Computed properties of TaSb2N3 (P4/mmm)

This crystal was modelled from NbO (Pm-3m) by replacing O by N, then replacing 33.3% of the Nb by Ta in an ordered pattern, then replacing Nb by Sb.

Method
PBEsol: plane-wave DFT (our DFT code), gave the structure
HSE06: hybrid DFT (our DFT code), relaxed for itself
MACE-MPA-0: machine-learned potential, relaxed for itself
r2SCAN: meta-GGA DFT (our DFT code), relaxed for itself

Computing times, on virtual CPUs of a shared AMD EPYC server
Method | k-points | One run
PBEsol (our DFT code) | 9×9×9 | 25 s on 1 CPU
r2SCAN (our DFT code) | 9×9×9 | 16 s on 1 CPU
MS1 (VASP) | 9×9×9 | not given
HSE06 (our DFT code) | 7×7×7 | 57 s on 2 CPUs
RPA@r2SCAN (VASP) | n/a | not given
MACE-MPA-0 | n/a | under 1 s on 1 CPU
One run is the wall time to compute the 6-atom cell from scratch, at fixed geometry with those k-points, plus any analysis of its bands, orbitals and charges, which differs between methods. The RPA's time for a cell covers about twenty starts of its program, on the primitive cell and several k-meshes, which count as one run.

A machine-learned potential finds that this structure, once disturbed, distorts and gains at least 298 meV per atom. PBEsol: This metal's shear constants change too much with the k-mesh or smearing to give. HSE06 tends to make a metal's bands too wide and its moments too large, so a GGA is often nearer to measurement. The density of states is a broadened average over interpolated bands, and can be 20% or more from the value at the Fermi level itself.

Properties
Property | PBEsol | HSE06 | MACE-MPA-0 | r2SCAN
Formation energy (eV/atom) | 0.584 | 0.813 | 0.580 | 0.685
Volume per atom (Å³) | 14.29 | 14.06 | 15.13 | 14.32
Bulk modulus (GPa) | 142 | 174 | 105 | 148
Density of states at E_F (states/eV per atom) | 0.54 | 0.31 | n/a | 0.47
Highest phonon at Γ (cm⁻¹) | 410 | 442 | 411 | 410

It has no band gap in PBEsol, and the states at the Fermi level are mainly N p and Ta d. It has none in HSE06 either. In VASP, PBEsol gives a formation energy of 0.535 eV/atom.

Stability
At 0 K, PBEsol finds it unstable, with imaginary vibration at the zone centre (down to 157i cm⁻¹). In PBEsol it is unstable against its elements. The RPA's numerical error is about 5 meV per atom in a crystal with a clear gap and 15 in one without, or at times three times that, so it doesn't resolve smaller differences. In RPA@r2SCAN (VASP), at the PBEsol geometry and so with some strain energy, this crystal's formation energy from the elements is 0.738 eV/atom.

Structure
{"space_group": "P4/mmm (No. 123)", "abc_angstrom": [4.308, 4.308, 4.62], "angles": [90, 90, 90], "sites": [["N", "1b", 0, 0, 0.5], ["N", "2f", 0, 0.5, 0], ["Ta", "1c", 0.5, 0.5, 0], ["Sb", "2e", 0, 0.5, 0.5]]}